Computed properties of TaNb5N6 (Amm2)

The starting structure is that of NbN (P-6m2), with 1/6 of the Nb replaced by Ta in one ordered arrangement.

How was it computed?
Structure relaxed by r2SCAN in the program VASP. Relaxed separately: the machine-learned potential PET-OMat-S.

Computing times, on virtual CPUs of a shared Intel Xeon server
Method | k-points | One run
r2SCAN (VASP) | 11×6×11 | not given
r2SCAN (GPAW) | 11×6×11 | 45 min on 8 CPUs
PET-OMat-S | n/a | under 1 s on 1 CPU
One run is the wall time to compute the 12-atom cell from scratch, at fixed geometry with those k-points, plus any analysis of its bands, orbitals and charges, which differs between methods.

The density of states is a broadened average over interpolated bands, and can be 20% or more from the value at the Fermi level itself.

Where are the atoms?
data_TaNb5N6
_symmetry_space_group_name_H-M 'Amm2'
_symmetry_Int_Tables_number 38
_cell_length_a 5.758
_cell_length_b 2.951
_cell_length_c 15.33
_cell_angle_alpha 90
_cell_angle_beta 90
_cell_angle_gamma 90
loop_
_atom_site_label
_atom_site_fract_x
_atom_site_fract_y
_atom_site_fract_z
N1 0.2495 0 0.4451
N2 0.2505 0 0.7778
N3 0.2483 0 0.1104
Nb1 0 0 0.8889
Nb2 0.5 0 0.889
Nb3 0 0 0.2226
Nb4 0.5 0 0.2222
Nb5 0.5 0 0.5555
Ta1 0 0 0.5552

What does the calculation predict?
Property | r2SCAN | PET-OMat-S
Formation energy (eV/atom) | −1.378 | −1.156
Volume per atom (Å³) | 10.85 | 11.08
Bulk modulus (GPa) | n/a | 321
Density of states within 0.4 eV of E_F (states/eV per atom) | 0.12 | n/a

It has no band gap in r2SCAN, and the states at the Fermi level are mainly Nb d.

What is known of its stability?
At 0 K, PET-OMat-S finds no imaginary vibration in a supercell of 24 atoms.